Relaxed structures: Ti5TaRu6

One point defect at a time was put into Ti5TaRu6: Ru-on-Ti antisite (site 1 of 3); Ta-on-Ru antisite (next to 2 Ta and 6 Ti). The perfect cell has 24 atoms. Its lattice was held, and the atoms relaxed.

Ti5TaRu6 (Immm), relaxed in PBEsol:
{"group": "Immm", "cell": {"a": 4.332, "b": 6.126, "c": 12.989}, "sites": [["Ru", "4h", 0, 0.2524, 0.5], ["Ru", "8l", 0, 0.2488, 0.1673], ["Ta", "2d", 0, 0.5, 0], ["Ti", "2a", 0, 0, 0], ["Ti", "4i", 0, 0, 0.332], ["Ti", "4j", 0, 0.5, 0.3327]]}

Ti5TaRu6 (Immm), relaxed in r2SCAN+rVV10:
{"group": "Immm", "cell": {"a": 4.35, "b": 6.147, "c": 13.038}, "sites": [["Ru", "4h", 0, 0.2519, 0.5], ["Ru", "8l", 0, 0.249, 0.1671], ["Ta", "2d", 0, 0.5, 0], ["Ti", "2a", 0, 0, 0], ["Ti", "4i", 0, 0, 0.332], ["Ti", "4j", 0, 0.5, 0.3328]]}

A neutral Ru-on-Ti antisite (site 1 of 3) in Ti5TaRu6 (Immm), 24-atom cell, relaxed in r2SCAN:
{"group": "C2/m", "cell": {"a": 7.55, "b": 13.071, "c": 7.55, "beta": 109.43}, "sites": [["Ru", "2a", 0, 0, 0], ["Ru", "4i", 0.1141, 0.5, 0.8681], ["Ru", "4i", 0.1325, 0, 0.3867], ["Ru", "8j", 0.1258, 0.3338, 0.3748], ["Ru", "8j", 0.1266, 0.1727, 0.873], ["Ta", "4i", 0.2358, 0, 0.7606], ["Ti", "2d", 0, 0.5, 0.5], ["Ti", "4g", 0, 0.3328, 0], ["Ti", "4h", 0, 0.1732, 0.5], ["Ti", "8j", 0.2405, 0.16, 0.244]]}

A neutral Ru-on-Ti antisite (site 1 of 3) in Ti5TaRu6 (Immm), 24-atom cell, relaxed in PBEsol:
{"group": "C2/m", "cell": {"a": 7.503, "b": 12.989, "c": 7.503, "beta": 109.46}, "sites": [["Ru", "2a", 0, 0, 0], ["Ru", "4i", 0.114, 0.5, 0.8675], ["Ru", "4i", 0.1329, 0, 0.3869], ["Ru", "8j", 0.1258, 0.3338, 0.3748], ["Ru", "8j", 0.1263, 0.173, 0.8731], ["Ta", "4i", 0.2354, 0, 0.7614], ["Ti", "2d", 0, 0.5, 0.5], ["Ti", "4g", 0, 0.3329, 0], ["Ti", "4h", 0, 0.1732, 0.5], ["Ti", "8j", 0.2405, 0.1599, 0.2441]]}

A neutral Ru-on-Ti antisite (site 1 of 3) in Ti5TaRu6 (Immm), 24-atom cell, relaxed in r2SCAN+rVV10:
{"group": "C2/m", "cell": {"a": 7.53, "b": 13.038, "c": 7.53, "beta": 109.43}, "sites": [["Ru", "2a", 0, 0, 0], ["Ru", "4i", 0.1143, 0.5, 0.8681], ["Ru", "4i", 0.1325, 0, 0.3865], ["Ru", "8j", 0.1257, 0.3338, 0.3748], ["Ru", "8j", 0.1265, 0.1727, 0.8731], ["Ta", "4i", 0.2359, 0, 0.7606], ["Ti", "2d", 0, 0.5, 0.5], ["Ti", "4g", 0, 0.3329, 0], ["Ti", "4h", 0, 0.1731, 0.5], ["Ti", "8j", 0.2407, 0.1601, 0.2441]]}

A neutral Ta-on-Ru antisite (next to 2 Ta and 6 Ti) in Ti5TaRu6 (Immm), 24-atom cell, relaxed in r2SCAN:
24
Lattice="-2.1805 -3.0815 -6.5357 2.1805 3.0815 -6.5357 4.361 -6.1629 0" pbc="T T T"
Ru 4.36 -4.627 -10.89
Ti 2.185 -3.091 -10.871
Ru -0.023 -1.533 -10.871
Ti 4.357 -6.16 -8.736
Ru 2.204 -4.621 -8.737
Ti -0.002 -3.067 -8.737
Ti 4.363 -3.083 -8.723
Ru 2.182 -1.545 -8.724
Ta 2.194 -6.173 -6.536
Ta 0 -4.608 -6.536
Ru 4.361 -4.61 -6.536
Ti 2.196 -3.08 -6.536
Ti 6.526 -3.08 -6.536
Ru 4.358 -1.573 -6.536
Ru 0.003 -1.53 -6.536
Ta 2.167 -0.01 -6.536
Ti 4.357 -6.16 -4.335
Ru 2.204 -4.621 -4.335
Ti -0.002 -3.067 -4.334
Ti 4.363 -3.083 -4.349
Ru 2.182 -1.545 -4.347
Ru 4.36 -4.627 -2.182
Ti 2.185 -3.091 -2.2
Ru -0.023 -1.533 -2.2

A neutral Ta-on-Ru antisite (next to 2 Ta and 6 Ti) in Ti5TaRu6 (Immm), 24-atom cell, relaxed in PBEsol:
24
Lattice="-2.1661 -3.0628 -6.4944 2.1661 3.0628 -6.4944 4.3322 -6.1256 0" pbc="T T T"
Ru 4.331 -4.601 -10.819
Ti 2.17 -3.072 -10.804
Ru -0.022 -1.523 -10.8
Ti 4.328 -6.123 -8.681
Ru 2.188 -4.59 -8.683
Ti 4.334 -3.064 -8.669
Ti -0.002 -3.049 -8.682
Ru 2.167 -1.538 -8.671
Ta 2.181 -6.136 -6.494
Ta 0 -4.577 -6.494
Ru 4.333 -4.578 -6.494
Ti 2.183 -3.061 -6.494
Ti 6.482 -3.061 -6.494
Ru 4.329 -1.565 -6.494
Ru 0.003 -1.524 -6.494
Ta 2.151 -0.01 -6.494
Ti 4.328 -6.123 -4.308
Ru 2.188 -4.59 -4.305
Ti 4.334 -3.064 -4.319
Ti -0.002 -3.049 -4.307
Ru 2.167 -1.538 -4.317
Ru 4.331 -4.601 -2.17
Ti 2.17 -3.072 -2.185
Ru -0.022 -1.523 -2.189

A neutral Ta-on-Ru antisite (next to 2 Ta and 6 Ti) in Ti5TaRu6 (Immm), 24-atom cell, relaxed in r2SCAN+rVV10:
24
Lattice="-2.1748 -3.0733 -6.5189 2.1748 3.0733 -6.5189 4.3495 -6.1466 0" pbc="T T T"
Ru 4.348 -4.615 -10.861
Ti 2.179 -3.082 -10.844
Ru -0.023 -1.529 -10.843
Ti 4.345 -6.144 -8.713
Ru 2.198 -4.608 -8.715
Ti -0.002 -3.06 -8.715
Ti 4.351 -3.075 -8.7
Ru 2.176 -1.542 -8.702
Ta 2.188 -6.156 -6.519
Ta 0 -4.595 -6.519
Ru 4.35 -4.597 -6.519
Ti 2.191 -3.072 -6.519
Ti 6.509 -3.072 -6.519
Ru 4.347 -1.57 -6.519
Ru 0.003 -1.526 -6.519
Ta 2.161 -0.01 -6.519
Ti 4.345 -6.144 -4.325
Ru 2.198 -4.608 -4.323
Ti -0.002 -3.06 -4.323
Ti 4.351 -3.075 -4.337
Ru 2.176 -1.542 -4.336
Ru 4.348 -4.615 -2.176
Ti 2.179 -3.082 -2.194
Ru -0.023 -1.529 -2.195
